Relaxed structures: CsBiSTe

In CsBiSTe, a fraction x of the Te atoms was replaced by Se. Every composition used one cell of 12 atoms with 3 of these sites, and the atoms and the lattice relaxed.

CsBiSTe (R3m), relaxed in HSE06:
{"group": "R3m", "cell": {"a": 4.385, "c": 25.556}, "sites": [["Bi", "3a", 0, 0, 0.5179], ["Cs", "3a", 0, 0, 0.9999], ["S", "3a", 0, 0, 0.2413], ["Te", "3a", 0, 0, 0.7808]]}

Cs3Bi3S3Te2Se (Cm), relaxed in PBEsol:
{"group": "Cm", "cell": {"a": 7.454, "b": 12.92, "c": 8.682, "beta": 106.71}, "sites": [["Bi", "2a", 0.1425, 0, 0.4527], ["Bi", "4b", 0.1534, 0.3371, 0.4492], ["Cs", "2a", 0.1779, 0.5, 0.9955], ["Cs", "4b", 0.1582, 0.1608, 0.9942], ["S", "2a", 0.4257, 0, 0.2731], ["S", "4b", 0.424, 0.3295, 0.2737], ["Se", "2a", 0.3852, 0.5, 0.6489], ["Te", "4b", 0.3889, 0.1657, 0.6682]]}

Cs3Bi3S3Te2Se (Cm), relaxed in r2SCAN:
{"group": "Cm", "cell": {"a": 7.55, "b": 13.086, "c": 8.819, "beta": 106.74}, "sites": [["Bi", "2a", 0.1911, 0, 0.5398], ["Bi", "4b", 0.1822, 0.3369, 0.5535], ["Cs", "2a", 0.1506, 0.5, 0.0048], ["Cs", "4b", 0.1767, 0.1597, 0.0058], ["S", "2a", 0.3992, 0.5, 0.7263], ["S", "4b", 0.4113, 0.1731, 0.7237], ["Se", "2a", 0.4462, 0, 0.3547], ["Te", "4b", 0.4461, 0.3353, 0.3338]]}

Cs3Bi3S3TeSe2 (Cm), relaxed in PBEsol:
{"group": "Cm", "cell": {"a": 7.381, "b": 12.8, "c": 8.578, "beta": 106.78}, "sites": [["Bi", "2a", 0.3418, 0.5, 0.5468], ["Bi", "4b", 0.3518, 0.1707, 0.5432], ["Cs", "2a", 0.3539, 0, 0.0133], ["Cs", "4b", 0.3293, 0.3261, 0.0119], ["S", "2a", 0.0764, 0.5, 0.7256], ["S", "4b", 0.0747, 0.1623, 0.7257], ["Se", "4b", 0.1129, 0.3318, 0.3434], ["Te", "2a", 0.11, 0, 0.3248]]}

Cs3Bi3S3TeSe2 (Cm), relaxed in r2SCAN:
{"group": "Cm", "cell": {"a": 7.465, "b": 12.961, "c": 8.715, "beta": 106.79}, "sites": [["Bi", "2a", 0.3217, 0.5, 0.4481], ["Bi", "4b", 0.3149, 0.1709, 0.4601], ["Cs", "2a", 0.3094, 0, 0.987], ["Cs", "4b", 0.3394, 0.3253, 0.9878], ["S", "2a", 0.0861, 0, 0.2769], ["S", "4b", 0.0958, 0.3394, 0.2764], ["Se", "4b", 0.0547, 0.1702, 0.6532], ["Te", "2a", 0.0534, 0.5, 0.6739]]}

CsBiSSe (R3m), relaxed in PBEsol:
{"group": "R3m", "cell": {"a": 4.219, "c": 24.358}, "sites": [["Bi", "3a", 0, 0, 0.487], ["Cs", "3a", 0, 0, 0.9937], ["S", "3a", 0, 0, 0.7584], ["Se", "3a", 0, 0, 0.2213]]}

CsBiSSe (R3m), relaxed in r2SCAN:
{"group": "R3m", "cell": {"a": 4.262, "c": 24.764}, "sites": [["Bi", "3a", 0, 0, 0.513], ["Cs", "3a", 0, 0, 0.0065], ["S", "3a", 0, 0, 0.2407], ["Se", "3a", 0, 0, 0.7797]]}
